Zn6SnSSe6 (R3m)

Zn6SnSSe6 was built from Pb6SnSSe6 (R3m; itself made from PbSe by substitution) by replacing Pb by Ge, then replacing Ge by Zn.

Our DFT code relaxed the cell in r2SCAN, with our DFT code's soft PAW datasets, plane waves to 500 eV, Gaussian smearing of 0.02 eV. That geometry also served for the hybrid HSE06 (VASP). A copy was also relaxed with PBEsol (our DFT code).

Computing times, on virtual CPUs of a shared AMD EPYC server
Method | k-points | One run
r2SCAN (our DFT code) | 8×8×8 | 3 min on 2 CPUs
PBEsol (our DFT code) | 8×8×8 | 1.7 min on 2 CPUs
TM (VASP) | 8×8×8 | not given
r2SCAN+rVV10 (our DFT code) | 8×8×8 | 1.9 min on 2 CPUs
HISS (our DFT code) | 4×4×4 | 2.8 min on 6 CPUs
HSE06 (VASP) | 4×4×4 | not given
One run is the wall time to compute the 14-atom cell from scratch, at fixed geometry with those k-points, plus any analysis of its bands, orbitals and charges, which differs between methods. Semilocal runs correct the energies, forces and stresses of HISS (our DFT code) for a coarse k-mesh, and a single run's time leaves them out.

A machine-learned potential finds that this structure, once disturbed, distorts and gains at least 195 meV per atom. The formation energy's elemental references include the S8 molecule.

Property | Method and value
Band gap (eV) | r2SCAN gives 1.26, HSE06 gives 1.66, PBEsol gives 0.51
Formation energy (eV/atom) | r2SCAN gives −0.575, PBEsol gives −0.410
Volume per atom (Å³) | r2SCAN gives 25.98, PBEsol gives 23.47
Harmonic-mean electron mass (m_e) | r2SCAN gives 0.169

In r2SCAN the gap is indirect; the valence edge is mainly Se p. The machine-learned potential SevenNet-0 has no result, as it relaxes the crystal to another structure.

At 0 K, r2SCAN finds a vibration that is very soft or unstable.

Trigonal, R3m (No. 160, hexagonal axes), with a = 3.993 Å, c = 79.013 Å
S 3a (0, 0, 0.6357)
Se 3a (0, 0, 0.3466), 3a (0, 0, 0.0597), 3a (0, 0, 0.7729), 3a (0, 0, 0.4861), 3a (0, 0, 0.2144), 3a (0, 0, 0.9255)
Sn 3a (0, 0, 0.8620)
Zn 3a (0, 0, 0.0074), 3a (0, 0, 0.7209), 3a (0, 0, 0.4341), 3a (0, 0, 0.1471), 3a (0, 0, 0.5865), 3a (0, 0, 0.3012)